Computed properties of CdSnSb2 (P-4m2)

The starting structure is that of InBi (P4/nmm), with Bi replaced by Sb and In replaced by equal parts of Cd and Sn in one ordered arrangement.

VASP relaxed the cell in PBE+D3(BJ), with PBE PAW potentials (Cd, Sn_d, Sb), a 450 eV cutoff, Gaussian smearing of 0.1 eV.

Computing times, on virtual CPUs of a shared server
Method | k-points | One run
PBE+D3(BJ) (VASP) | 7×7×7 | not given
r2SCAN+D3(BJ) (GPAW) | 7×7×7 | 5.8 min on 2 CPUs
One run is the wall time to compute the 4-atom cell from scratch, at fixed geometry with those k-points, plus any analysis of its bands, orbitals and charges, which differs between methods.

The density of states is a broadened average over interpolated bands, and can be 20% or more from the value at the Fermi level itself. PBE+D3(BJ): This metal's shear constants change too much with the k-mesh or smearing to give. The Fermi velocity is from interpolated bands, which at times puts it 10 to 20% too low.

Formation energy (eV/atom): PBE+D3(BJ) gives 0.059
Volume per atom (Å³): PBE+D3(BJ) gives 26.95
Density of states at E_F (states/eV per atom): PBE+D3(BJ) gives 0.33
Highest phonon at Γ (cm⁻¹): PBE+D3(BJ) gives 139
Mean Fermi velocity (10⁵ m/s): PBE+D3(BJ) gives 5.7

It has no band gap in PBE+D3(BJ). With 10×10×10 k-points in place of 7×7×7, PBE+D3(BJ) gives a density of states at E_F of 0.37 states/eV per atom.

In PBE+D3(BJ) it is unstable against its elements.

The crystal is tetragonal (P-4m2). Its primitive cell in JSON:
{"lattice_angstrom": [[4.7756, 0.0, 0.0], [0.0, 4.7756, 0.0], [0.0, 0.0, 4.7262]], "species": ["Cd", "Sn", "Sb", "Sb"], "fractional": [[0.5, 0.5, 0.0], [0.0, 0.0, 0.0], [0.5, 0.0, 0.3918], [0.0, 0.5, 0.6082]]}